Relaxed structures: Zn3CdCl8

Sheets with different numbers of (0001) layers were taken from layered Zn3CdCl8, stacked as in the bulk. Each sheet stands free in vacuum, and its atoms and in-plane lattice relaxed.

Zn3CdCl8 (R-3m), relaxed in LDA (SIESTA):
{"group": "R-3m", "cell": {"a": 7.131, "c": 16.983}, "sites": [["Cd", "3b", 0, 0, 0.5], ["Cl", "6c", 0, 0, 0.2471], ["Cl", "18h", 0.0164, 0.5082, 0.7512], ["Zn", "9d", 0, 0.5, 0.5]]}

A sheet of Zn3CdCl8 (R-3m), 1 layer, relaxed in r2SCAN+D3(BJ) (VASP):
12
Lattice="7.228 0 0 -3.614 6.2596 0 0 0 15.7919" pbc="T T F"
Cl 0.093 2.033 6.498
Cl 3.521 2.033 6.498
Cl 1.807 5.216 6.539
Cl -1.807 5.324 6.498
Zn 0 0 7.896
Zn 3.614 0 7.896
Cd -1.807 3.13 7.896
Zn 1.807 3.13 7.896
Cl 5.421 0.936 9.293
Cl 1.807 1.043 9.253
Cl 0.093 4.227 9.293
Cl 3.521 4.227 9.293

A sheet of Zn3CdCl8 (R-3m), 1 layer, relaxed in rev-vdW-DF2 (VASP):
12
Lattice="7.2622 0 0 -3.6311 6.2892 0 0 0 15.7919" pbc="T T F"
Cl 0.092 2.043 6.487
Cl 3.539 2.043 6.487
Cl 1.816 5.241 6.528
Cl -1.816 5.347 6.487
Zn 0 0 7.896
Zn 3.631 0 7.896
Cd -1.816 3.145 7.896
Zn 1.816 3.145 7.896
Cl 5.447 0.942 9.304
Cl 1.816 1.048 9.263
Cl 0.092 4.246 9.304
Cl 3.539 4.246 9.304

A sheet of Zn3CdCl8 (R-3m), 1 layer, relaxed in LDA (SIESTA):
12
Lattice="7.1105 0 0 -3.5553 6.1579 0 0 0 15.7919" pbc="T T F"
Cl 0.087 2.002 6.491
Cl 3.468 2.002 6.491
Cl 1.778 5.132 6.533
Cl -1.778 5.232 6.491
Zn 0 0 7.896
Zn 3.555 0 7.896
Cd -1.778 3.079 7.896
Zn 1.778 3.079 7.896
Cl 5.333 0.926 9.301
Cl 1.778 1.026 9.259
Cl 0.087 4.156 9.301
Cl 3.468 4.156 9.301

A sheet of Zn3CdCl8 (R-3m), 2 layers, relaxed in r2SCAN+D3(BJ) (VASP):
24
Lattice="7.2261 0 0 -3.613 6.258 0 0 0 21.5806" pbc="T T F"
Cl 0.092 2.033 6.45
Cl 3.521 2.033 6.45
Cl -1.807 5.322 6.45
Cl 1.807 5.215 6.485
Zn 0 0 7.843
Zn 3.613 0 7.843
Zn 1.807 3.129 7.843
Cd -1.807 3.129 7.855
Cl 5.42 0.934 9.238
Cl 1.807 1.043 9.206
Cl 0.095 4.227 9.238
Cl 3.518 4.227 9.238
Cl 1.807 3.238 12.342
Cl 0.095 6.203 12.342
Cl 3.518 6.203 12.342
Cl -1.807 3.129 12.375
Cd 1.807 1.043 13.726
Zn 5.42 1.043 13.738
Zn 0 4.172 13.738
Zn 3.613 4.172 13.738
Cl -0.092 2.139 15.131
Cl 3.705 2.139 15.131
Cl -1.807 5.108 15.131
Cl 1.807 5.215 15.096

A sheet of Zn3CdCl8 (R-3m), 2 layers, relaxed in rev-vdW-DF2 (VASP):
24
Lattice="7.2673 0 0 -3.6336 6.2936 0 0 0 21.5806" pbc="T T F"
Cl 0.093 2.044 6.452
Cl 3.54 2.044 6.452
Cl 1.817 5.245 6.49
Cl -1.817 5.352 6.452
Zn 0 0 7.858
Zn 3.633 0 7.858
Cd -1.817 3.147 7.859
Zn 1.817 3.147 7.858
Cl 1.817 1.049 9.232
Cl 5.45 0.943 9.261
Cl 0.091 4.249 9.261
Cl 3.542 4.249 9.261
Cl -1.817 3.147 12.348
Cl 1.817 3.252 12.319
Cl 0.091 6.241 12.319
Cl 3.542 6.241 12.319
Cd 1.817 1.049 13.722
Zn 5.45 1.049 13.723
Zn 0 4.196 13.723
Zn 3.634 4.196 13.723
Cl -0.093 2.152 15.129
Cl 3.727 2.152 15.129
Cl -1.817 5.137 15.129
Cl 1.817 5.245 15.091

A sheet of Zn3CdCl8 (R-3m), 2 layers, relaxed in LDA (SIESTA):
24
Lattice="7.1217 0 0 -3.5608 6.1675 0 0 0 21.5806" pbc="T T F"
Cl 0.089 2.004 6.553
Cl 3.472 2.004 6.553
Cl 1.78 5.14 6.595
Cl -1.78 5.243 6.553
Zn 0 0 7.956
Zn 3.56 0 7.956
Cd -1.78 3.084 7.954
Zn 1.78 3.083 7.956
Cl 1.78 1.028 9.323
Cl 5.341 0.929 9.354
Cl 0.086 4.161 9.354
Cl 3.475 4.161 9.354
Cl 1.78 3.183 12.227
Cl 0.086 6.118 12.227
Cl 3.475 6.118 12.227
Cl -1.78 3.084 12.258
Cd 1.78 1.028 13.627
Zn 5.341 1.028 13.625
Zn 0 4.111 13.625
Zn 3.561 4.111 13.625
Cl -0.089 2.107 15.027
Cl 3.65 2.107 15.027
Cl -1.78 5.037 15.027
Cl 1.78 5.14 14.986
